Ti2TaMoC3 (P-1)

Ti2TaMoC3 was derived from Ti2Ta2C3 (C2/m) by replacing 50% of the Ta by Mo in an ordered pattern.

How was it computed?
The geometry is from r2SCAN (our DFT code, 500 eV cutoff) under symmetry constraints. Single-point runs followed with the hybrid HISS+SOC (our DFT code). Values from the hybrid HSE06 (our DFT code) follow a separate relaxation.

Computing times, on virtual CPUs of a shared AMD EPYC server
Method | k-points | One run
r2SCAN (our DFT code) | 7×7×7 | 3.2 min on 4 CPUs
r2SCAN (VASP) | 7×7×7 | not given
MS-PBEl (VASP) | 7×7×7 | not given
r2SCAN+SOC (our DFT code) | 7×7×7 | 3.4 min on 6 CPUs
HISS+SOC (our DFT code) | 7×7×7 | 19 min on 16 CPUs
HSE06 (our DFT code) | 7×7×7 | 2.3 min on 16 CPUs
One run is the wall time to compute the 14-atom cell from scratch, at fixed geometry with those k-points, plus any analysis of its bands, orbitals and charges, which differs between methods.

The formation energy's elemental references include diamond-cubic C. HSE06 tends to make a metal's bands too wide and its moments too large, so a GGA is often nearer to measurement. HISS+SOC tends to make a metal's bands too wide and its moments too large, so a GGA is often nearer to measurement. HISS is a doubly range-separated hybrid on PBE, with exact exchange only at middle range. The density of states is a broadened average over interpolated bands, and can be 20% or more from the value at the Fermi level itself.

Where are the atoms?
data_Ti2TaMoC3
_symmetry_space_group_name_H-M 'P-1'
_symmetry_Int_Tables_number 2
_cell_length_a 5.327
_cell_length_b 6.151
_cell_length_c 6.155
_cell_angle_alpha 60.24
_cell_angle_beta 89.37
_cell_angle_gamma 72.43
loop_
_atom_site_label
_atom_site_fract_x
_atom_site_fract_y
_atom_site_fract_z
C1 0 0 0
C2 0 0.5 0.5
C3 0.4978 0.4996 0.2471
C4 0.5004 0.0042 0.2517
Ti1 0.73 0.2537 0.1165
Ti2 0.2687 0.2486 0.3814
Mo1 0.2511 0.2402 0.8663
Ta1 0.249 0.746 0.3689

What is known of its stability?
At 0 K, the machine-learned potential PET-MAD-S 1.6 finds no imaginary vibration in a supercell of 28 atoms. Its r2SCAN energy of mixing from Ti2Ta2C3 and Ti2Mo2C3 in the C2/m structure is +7 meV/atom.

What does the calculation predict?
Method | Formation energy (eV/atom) | Volume per atom (Å³) | Density of states within 0.4 eV of E_F (states/eV per atom)
r2SCAN | −0.746 | 11.75 | 0.42
HSE06 | −0.739 | 11.58 | 0.32
HISS+SOC | n/a | n/a | 0.32

It has no band gap in r2SCAN, and the states at the Fermi level are mainly Ti d and Mo d. It has none in HISS+SOC or HSE06 either.